Relaxed structures: ScAgP2Se6

In ScAgP2Se6, every Ag atom was replaced by Cu or Au. Each began in the structure of ScAgP2Se6, and the atoms and the lattice relaxed within its symmetry.

ScAgP2Se6 (P-31c), relaxed in r2SCAN+D3(BJ) (VASP):
{"group": "P-31c", "cell": {"a": 6.459, "c": 13.374}, "sites": [["Ag", "2c", "1/3", "2/3", 0.25], ["P", "4f", "1/3", "2/3", 0.6667], ["Sc", "2a", 0, 0, 0.25], ["Se", "12i", 0.0216, 0.3314, 0.6191]]}

ScAgP2Se6 (P-31c), relaxed in rev-vdW-DF2 (VASP):
{"group": "P-31c", "cell": {"a": 6.474, "c": 13.319}, "sites": [["Ag", "2c", "1/3", "2/3", 0.25], ["P", "4f", "1/3", "2/3", 0.6655], ["Sc", "2a", 0, 0, 0.25], ["Se", "12i", 0.0182, 0.3264, 0.6169]]}

ScCuP2Se6 (P-31c), unstable to distortion according to a learned potential, relaxed in rev-vdW-DF2 (VASP):
{"group": "P-31c", "cell": {"a": 6.361, "c": 13.198}, "sites": [["Cu", "2c", "1/3", "2/3", 0.25], ["P", "4f", "1/3", "2/3", 0.6652], ["Sc", "2a", 0, 0, 0.25], ["Se", "12i", 0.0044, 0.3346, 0.1206]]}

ScAuP2Se6 (P-31c), unstable to distortion according to a learned potential, relaxed in rev-vdW-DF2 (VASP):
{"group": "P-31c", "cell": {"a": 6.453, "c": 13.303}, "sites": [["Au", "2c", "1/3", "2/3", 0.25], ["P", "4f", "1/3", "2/3", 0.6649], ["Sc", "2a", 0, 0, 0.25], ["Se", "12i", 0.016, 0.3259, 0.6162]]}

ScCuP2Se6 (P-31c), held on the lattice of ScAgP2Se6, relaxed in r2SCAN+D3(BJ) (VASP):
{"group": "P-31c", "cell": {"a": 6.459, "c": 13.373}, "sites": [["Cu", "2c", "1/3", "2/3", 0.25], ["P", "4f", "1/3", "2/3", 0.6674], ["Sc", "2a", 0, 0, 0.25], ["Se", "12i", 0.0033, 0.3383, 0.6252]]}

ScCuP2Se6 (P-31c), held on the lattice of ScAgP2Se6, relaxed in rev-vdW-DF2 (VASP):
{"group": "P-31c", "cell": {"a": 6.474, "c": 13.318}, "sites": [["Cu", "2c", "1/3", "2/3", 0.25], ["P", "4f", "1/3", "2/3", 0.6661], ["Sc", "2a", 0, 0, 0.25], ["Se", "12i", 0.0004, 0.3338, 0.1233]]}
